Relaxed structures: LiVF6

Films of LiVF6 were cut with (010) or (100) faces. Each has the bulk's composition, and bare surfaces. Indices refer to the conventional cell of the ordered crystal (C2/m). The in-plane lattice was held at the bulk's, and all atoms relaxed.

LiVF6 (C2/m), relaxed in HSE06:
{"group": "C2/m", "cell": {"a": 9.307, "b": 5.386, "c": 5.374, "beta": 125.27}, "sites": [["F", "4i", 0.232, 0.5, 0.7559], ["F", "8j", 0.012, 0.268, 0.28], ["Li", "2a", 0, 0, 0], ["V", "2d", 0, 0.5, 0.5]]}

LiVF6 (C2/m), relaxed in r2SCAN+D3(BJ):
{"group": "C2/m", "cell": {"a": 8.849, "b": 5.329, "c": 5.079, "beta": 124.9}, "sites": [["F", "4i", 0.2337, 0.5, 0.6267], ["F", "8j", 0.0524, 0.2642, 0.7881], ["Li", "2a", 0, 0, 0], ["V", "2d", 0, 0.5, 0.5]]}

The (010) surface of LiVF6 (C2/m), 10.8 Å film, relaxed in HSE06:
32
Lattice="7.5765 -0.001 0 -0.0013 5.3583 0 0 0 23.5867" pbc="T T F"
F 7.539 1.434 6.404
F 0.037 3.923 6.404
F 1.803 2.626 7.622
V -0.001 2.679 7.582
F 5.772 2.731 7.622
Li 3.788 2.679 8.078
F 7.536 1.443 8.896
F 0.039 3.914 8.896
F 3.862 1.235 9.232
F 3.713 4.122 9.232
Li 0 0 10.169
V 3.788 -0.001 10.526
F 2.029 0.105 10.478
F 5.547 5.252 10.478
F 3.866 1.25 11.74
F 3.709 4.108 11.74
F 7.498 1.428 11.847
F 0.077 3.929 11.847
F 1.759 2.573 13.109
V -0.001 2.679 13.06
F 5.816 2.784 13.109
Li 3.788 2.679 13.418
F 7.502 1.443 14.355
F 0.073 3.915 14.355
F 3.828 1.234 14.691
F 3.747 4.123 14.691
Li 0 0 15.509
V 3.788 -0.001 16.004
F 1.985 0.052 15.965
F 5.591 5.305 15.965
F 3.825 1.244 17.183
F 3.75 4.114 17.183

The (010) surface of LiVF6 (C2/m), 10.8 Å film, relaxed in PBEsol:
32
Lattice="7.5425 -0.0005 0 -0.0009 5.3339 0 0 0 23.5867" pbc="T T F"
F 7.43 1.417 6.416
F 0.112 3.916 6.416
F 1.811 2.514 7.645
V 0 2.667 7.609
F 5.731 2.819 7.645
Li 3.771 2.667 8.082
F 7.432 1.426 8.925
F 0.109 3.907 8.925
F 3.962 1.232 9.248
F 3.58 4.102 9.248
Li 0 0 10.224
V 3.771 0 10.546
F 2.017 0.27 10.504
F 5.525 5.064 10.504
F 3.967 1.249 11.773
F 7.347 1.417 11.814
F 0.195 3.917 11.814
F 3.575 4.084 11.773
V 0 2.667 13.04
F 1.754 2.397 13.083
F 5.787 2.936 13.083
Li 3.771 2.667 13.363
F 7.352 1.435 14.339
F 0.19 3.899 14.339
F 3.881 1.24 14.661
F 3.661 4.093 14.661
Li 0 0 15.505
F 1.96 0.152 15.942
F 5.582 5.181 15.942
V 3.771 0 15.978
F 3.883 1.249 17.171
F 3.658 4.084 17.171

The (010) surface of LiVF6 (C2/m), 10.8 Å film, relaxed in r2SCAN:
32
Lattice="7.3333 0.0036 0 0.002 5.1598 0 0 0 23.5867" pbc="T T F"
F 7.079 1.356 6.422
F 0.256 3.807 6.422
F 1.785 2.238 7.646
V 0.001 2.58 7.611
F 5.55 2.925 7.646
Li 3.668 2.582 8.076
F 7.093 1.368 8.928
F 0.243 3.796 8.928
F 4.025 1.198 9.27
F 3.31 3.965 9.27
Li 0 0 10.261
F 1.964 0.501 10.515
F 5.372 4.663 10.515
V 3.667 0.002 10.561
F 4.021 1.214 11.792
F 6.98 1.372 11.794
F 0.356 3.792 11.794
F 3.314 3.95 11.792
V 0.001 2.58 13.025
F 1.704 2.081 13.072
F 5.631 3.082 13.072
Li 3.668 2.582 13.326
F 6.976 1.387 14.317
F 0.359 3.776 14.317
F 3.908 1.218 14.658
F 3.427 3.946 14.658
Li 0 0 15.511
F 1.883 0.343 15.941
F 5.453 4.82 15.941
V 3.667 0.002 15.975
F 3.922 1.229 17.165
F 3.414 3.934 17.165

The (100) surface of LiVF6 (C2/m), 11.3 Å film, relaxed in HSE06:
24
Lattice="5.3846 0 0 0 5.3583 0 0 0 24.0335" pbc="T T F"
F 0 5.298 6.384
F 1.26 1.237 8.098
F 4.125 1.237 8.098
V 0 5.337 8.103
F 1.259 4.08 8.154
F 4.125 4.08 8.154
Li 2.692 2.65 8.347
F 0 0.021 9.891
F 2.692 2.623 10.251
Li 0 0.001 12.017
V 2.692 2.68 12.017
F 1.444 3.927 11.978
F 3.941 3.927 11.978
F 1.444 1.433 12.055
F 3.941 1.433 12.055
F 2.692 2.737 13.783
F 0 5.339 14.143
Li 2.692 2.71 15.686
V 0 0.023 15.931
F 1.259 1.28 15.879
F 4.125 1.28 15.879
F 1.26 4.123 15.935
F 4.125 4.123 15.935
F 0 0.062 17.65

The (100) surface of LiVF6 (C2/m), 11.3 Å film, relaxed in PBEsol:
24
Lattice="5.3832 0 0 0 5.3339 0 0 0 24.0335" pbc="T T F"
F 0 5.166 6.412
F 1.266 1.273 8.036
F 4.118 1.273 8.036
V 0 0.009 8.139
F 1.27 4.086 8.284
F 4.113 4.086 8.284
Li 2.692 2.66 8.365
F 0 0.179 9.931
F 2.692 2.434 10.253
F 1.434 3.914 11.855
F 3.949 3.914 11.855
Li 0 0.001 12.017
V 2.692 2.668 12.017
F 1.434 1.421 12.178
F 3.949 1.421 12.178
F 2.692 2.901 13.781
F 0 5.157 14.103
F 1.27 1.25 15.749
F 4.113 1.25 15.749
Li 2.692 2.675 15.669
V 0 5.326 15.895
F 1.266 4.063 15.997
F 4.118 4.063 15.997
F 0 0.169 17.621

The (100) surface of LiVF6 (C2/m), 11.3 Å film, relaxed in r2SCAN:
24
Lattice="5.3494 0 0 0 5.1598 0 0 0 24.0335" pbc="T T F"
F 0 4.783 6.576
F 1.262 1.281 7.984
F 4.088 1.281 7.984
V 0 0.044 8.258
Li 2.675 2.581 8.475
F 1.274 3.983 8.574
F 4.076 3.983 8.574
F 0 0.446 10.012
F 2.675 2.075 10.31
F 1.419 3.786 11.663
F 3.931 3.786 11.663
Li 0 0.001 12.017
V 2.675 2.581 12.017
F 1.419 1.375 12.37
F 3.931 1.375 12.37
F 2.675 3.087 13.723
F 0 4.715 14.021
F 1.274 1.178 15.459
F 4.076 1.178 15.459
Li 2.675 2.58 15.558
V 0 5.117 15.775
F 1.262 3.88 16.049
F 4.088 3.88 16.049
F 0 0.378 17.457
